Computed properties of Pb2CGe (P-6m2)

Pb2CGe was derived from Si2CGe (P-6m2; itself made from C by substitution) by replacing Si by Pb.

How was it computed?
rev-vdW-DF2: plane-wave DFT (VASP), gave the structure

Computing times, on virtual CPUs of a shared server
Method | k-points | One run
rev-vdW-DF2 (VASP) | 10×10×5 | 90 s on 1 CPU
r2SCAN (VASP) | 10×10×5 | 1.7 min on 1 CPU
One run is the wall time to compute the 4-atom cell from scratch, at fixed geometry with those k-points, plus any analysis of its bands, orbitals and charges, which differs between methods.

The cell's proportions changed by 48% as it relaxed. A machine-learned potential finds that this structure, once disturbed, distorts and gains at least 672 meV per atom. The density of states is a broadened average over interpolated bands, and can be 20% or more from the value at the Fermi level itself. The formation energy's elemental references include diamond-cubic C. The Fermi velocity is from interpolated bands, which at times puts it 10 to 20% too low.

Where are the atoms?
Hexagonal, P-6m2 (No. 187), with a = 4.569 Å, c = 5.803 Å
C 1c (1/3, 2/3, 0)
Pb 1a (0, 0, 0), 1f (2/3, 1/3, 1/2)
Ge 1b (0, 0, 1/2)

What does the calculation predict?
Formation energy (eV/atom): rev-vdW-DF2 gives 1.530
Volume per atom (Å³): rev-vdW-DF2 gives 26.23
Density of states at E_F (states/eV per atom): rev-vdW-DF2 gives 0.84
Mean Fermi velocity (10⁵ m/s): rev-vdW-DF2 gives 4.7

It has no band gap in rev-vdW-DF2, and the states at the Fermi level are mainly C p and Pb p. With 13×13×6 k-points in place of 10×10×5, rev-vdW-DF2 gives a mean Fermi velocity of 5.7 × 10⁵ m/s. Local-orbital LDA in the program CP2K disagrees on the volume per atom, giving 23.70 Å³.

What is known of its stability?
At 0 K, local-orbital LDA in the program CP2K finds it unstable, with imaginary vibration at the zone centre (down to 151i cm⁻¹). In rev-vdW-DF2 it is unstable against its elements.